Relaxed structures: SnSe

A uniaxial stress strained SnSe along [110]. Positive strain is tensile. The atoms and the rest of the lattice relaxed, so that the only stress is the imposed one.

SnSe (Fm-3m), relaxed in HSE12s (our DFT code):
{"group": "Fm-3m", "cell": {"a": 5.997}, "sites": [["Se", "4b", 0, 0, 0.5], ["Sn", "4a", 0, 0, 0]]}

SnSe (Fm-3m), -1.2% uniaxial strain along [110], relaxed in PBEsol (our DFT code):
{"group": "Immm", "cell": {"a": 4.154, "b": 4.235, "c": 5.947}, "sites": [["Se", "2c", 0, 0, 0.5], ["Sn", "2a", 0, 0, 0]]}

SnSe (Fm-3m), -1.2% uniaxial strain along [110], relaxed in BEEF-vdW (VASP):
{"group": "Immm", "cell": {"a": 4.28, "b": 4.361, "c": 6.13}, "sites": [["Se", "2c", 0, 0, 0.5], ["Sn", "2a", 0, 0, 0]]}

SnSe (Fm-3m), -1.2% uniaxial strain along [110], relaxed in LDA (GPAW):
{"group": "Immm", "cell": {"a": 4.111, "b": 4.192, "c": 5.886}, "sites": [["Se", "2c", 0, 0, 0.5], ["Sn", "2a", 0, 0, 0]]}

SnSe (Fm-3m), -1.2% uniaxial strain along [110], relaxed in r2SCAN (VASP):
{"group": "Immm", "cell": {"a": 4.203, "b": 4.284, "c": 6.018}, "sites": [["Se", "2c", 0, 0, 0.5], ["Sn", "2a", 0, 0, 0]]}

SnSe (Fm-3m), -1.2% uniaxial strain along [110], relaxed in HSE06 (our DFT code):
{"group": "Immm", "cell": {"a": 4.193, "b": 4.275, "c": 6.005}, "sites": [["Se", "2c", 0, 0, 0.5], ["Sn", "2a", 0, 0, 0]]}

SnSe (Fm-3m), -1.2% uniaxial strain along [110], relaxed in HSE12s (our DFT code):
{"group": "Immm", "cell": {"a": 4.189, "b": 4.271, "c": 5.999}, "sites": [["Se", "2c", 0, 0, 0.5], ["Sn", "2a", 0, 0, 0]]}

SnSe (Fm-3m), +1.2% uniaxial strain along [110], relaxed in PBEsol (our DFT code):
{"group": "Immm", "cell": {"a": 4.173, "b": 4.255, "c": 5.943}, "sites": [["Se", "2c", 0, 0, 0.5], ["Sn", "2a", 0, 0, 0]]}

SnSe (Fm-3m), +1.2% uniaxial strain along [110], relaxed in BEEF-vdW (VASP):
{"group": "Immm", "cell": {"a": 4.305, "b": 4.384, "c": 6.123}, "sites": [["Se", "2c", 0, 0, 0.5], ["Sn", "2a", 0, 0, 0]]}

SnSe (Fm-3m), +1.2% uniaxial strain along [110], relaxed in LDA (GPAW):
{"group": "Immm", "cell": {"a": 4.13, "b": 4.211, "c": 5.882}, "sites": [["Se", "2c", 0, 0, 0.5], ["Sn", "2a", 0, 0, 0]]}

SnSe (Fm-3m), +1.2% uniaxial strain along [110], relaxed in r2SCAN (VASP):
{"group": "Immm", "cell": {"a": 4.225, "b": 4.305, "c": 6.013}, "sites": [["Se", "2c", 0, 0, 0.5], ["Sn", "2a", 0, 0, 0]]}

SnSe (Fm-3m), +1.2% uniaxial strain along [110], relaxed in HSE06 (our DFT code):
{"group": "Immm", "cell": {"a": 4.215, "b": 4.295, "c": 5.999}, "sites": [["Se", "2c", 0, 0, 0.5], ["Sn", "2a", 0, 0, 0]]}

SnSe (Fm-3m), +1.2% uniaxial strain along [110], relaxed in HSE12s (our DFT code):
{"group": "Immm", "cell": {"a": 4.211, "b": 4.291, "c": 5.994}, "sites": [["Se", "2c", 0, 0, 0.5], ["Sn", "2a", 0, 0, 0]]}

SnSe (Fm-3m), +2.4% uniaxial strain along [110], relaxed in PBEsol (our DFT code):
{"group": "Immm", "cell": {"a": 4.143, "b": 4.305, "c": 5.94}, "sites": [["Se", "2c", 0, 0, 0.5], ["Sn", "2a", 0, 0, 0]]}

SnSe (Fm-3m), +2.4% uniaxial strain along [110], relaxed in BEEF-vdW (VASP):
{"group": "Immm", "cell": {"a": 4.278, "b": 4.436, "c": 6.119}, "sites": [["Se", "2c", 0, 0, 0.5], ["Sn", "2a", 0, 0, 0]]}

SnSe (Fm-3m), +2.4% uniaxial strain along [110], relaxed in LDA (GPAW):
{"group": "Immm", "cell": {"a": 4.1, "b": 4.261, "c": 5.879}, "sites": [["Se", "2c", 0, 0, 0.5], ["Sn", "2a", 0, 0, 0]]}

SnSe (Fm-3m), +2.4% uniaxial strain along [110], relaxed in r2SCAN (VASP):
{"group": "Immm", "cell": {"a": 4.196, "b": 4.356, "c": 6.009}, "sites": [["Se", "2c", 0, 0, 0.5], ["Sn", "2a", 0, 0, 0]]}

SnSe (Fm-3m), +2.4% uniaxial strain along [110], relaxed in HSE06 (our DFT code):
{"group": "Immm", "cell": {"a": 4.186, "b": 4.346, "c": 5.996}, "sites": [["Se", "2c", 0, 0, 0.5], ["Sn", "2a", 0, 0, 0]]}

SnSe (Fm-3m), +2.4% uniaxial strain along [110], relaxed in HSE12s (our DFT code):
{"group": "Immm", "cell": {"a": 4.182, "b": 4.342, "c": 5.99}, "sites": [["Se", "2c", 0, 0, 0.5], ["Sn", "2a", 0, 0, 0]]}

SnSe (Fm-3m), +2.4% uniaxial strain along [110], other dimensions held, relaxed in PBEsol (our DFT code):
{"group": "Immm", "cell": {"a": 4.204, "b": 4.305, "c": 5.945}, "sites": [["Se", "2c", 0, 0, 0.5], ["Sn", "2a", 0, 0, 0]]}

SnSe (Fm-3m), +2.4% uniaxial strain along [110], other dimensions held, relaxed in BEEF-vdW (VASP):
{"group": "Immm", "cell": {"a": 4.332, "b": 4.436, "c": 6.127}, "sites": [["Se", "2c", 0, 0, 0.5], ["Sn", "2a", 0, 0, 0]]}

SnSe (Fm-3m), +2.4% uniaxial strain along [110], other dimensions held, relaxed in LDA (GPAW):
{"group": "Immm", "cell": {"a": 4.161, "b": 4.261, "c": 5.884}, "sites": [["Se", "2c", 0, 0, 0.5], ["Sn", "2a", 0, 0, 0]]}

SnSe (Fm-3m), +2.4% uniaxial strain along [110], other dimensions held, relaxed in r2SCAN (VASP):
{"group": "Immm", "cell": {"a": 4.254, "b": 4.356, "c": 6.016}, "sites": [["Se", "2c", 0, 0, 0.5], ["Sn", "2a", 0, 0, 0]]}

SnSe (Fm-3m), +2.4% uniaxial strain along [110], other dimensions held, relaxed in HSE06 (our DFT code):
{"group": "Immm", "cell": {"a": 4.244, "b": 4.346, "c": 6.002}, "sites": [["Se", "2c", 0, 0, 0.5], ["Sn", "2a", 0, 0, 0]]}

SnSe (Fm-3m), +2.4% uniaxial strain along [110], other dimensions held, relaxed in HSE12s (our DFT code):
{"group": "Immm", "cell": {"a": 4.24, "b": 4.342, "c": 5.997}, "sites": [["Se", "2c", 0, 0, 0.5], ["Sn", "2a", 0, 0, 0]]}
